Crystal record: NbW3Se4Te4 (Pm)

The starting structure is that of WSe2 (P6_3/mmc), with 1/4 of the W replaced by Nb and 1/2 of the Se replaced by Te in one ordered arrangement.

How was it computed?
We optimised the atoms and lattice with plane-wave PBE+D3(BJ) in VASP, keeping the symmetry.

Computing times, on virtual CPUs of a shared server
Method | k-points | One run
PBE+D3(BJ) (VASP) | 5×9×2 | 3.5 min on 2 CPUs
r2SCAN+rVV10 (VASP) | 5×9×2 | 4.8 min on 4 CPUs
One run is the wall time to compute the 12-atom cell from scratch, at fixed geometry with those k-points, plus any analysis of its bands, orbitals and charges, which differs between methods.

The density of states is a broadened average over interpolated bands, and can be 20% or more from the value at the Fermi level itself. The orbitals' densities at the program's own Fermi level add up to more than the PBE+D3(BJ) density of states. Two such values in three are over 10% too low, and some by half. The k-mesh alone can make changes of about 3% in the density of states, so its trend here is hardly resolved.

Where are the atoms?
data_NbW3Se4Te4
_symmetry_space_group_name_H-M 'Pm'
_symmetry_Int_Tables_number 6
_cell_length_a 5.932
_cell_length_b 3.42
_cell_length_c 13.213
_cell_angle_alpha 90
_cell_angle_beta 90.02
_cell_angle_gamma 90
loop_
_atom_site_label
_atom_site_fract_x
_atom_site_fract_y
_atom_site_fract_z
Se1 0.3304 0 0.8823
Se2 0.8307 0.5 0.8831
Se3 0.6755 0 0.3742
Se4 0.6753 0 0.1182
Nb1 0.3517 0 0.2459
Te1 0.1635 0.5 0.386
Te2 0.3317 0 0.6188
Te3 0.1635 0.5 0.106
Te4 0.8289 0.5 0.6184
W1 0.1628 0.5 0.7602
W2 0.6644 0 0.7611
W3 0.8217 0.5 0.2459

What does the calculation predict?
Formation energy (eV/atom): PBE+D3(BJ) gives −0.363
Volume per atom (Å³): PBE+D3(BJ) gives 22.34
Density of states within 0.4 eV of E_F (states/eV per atom): PBE+D3(BJ) gives 0.32

It has no band gap in PBE+D3(BJ), and the states at the Fermi level are mainly W d and Nb d.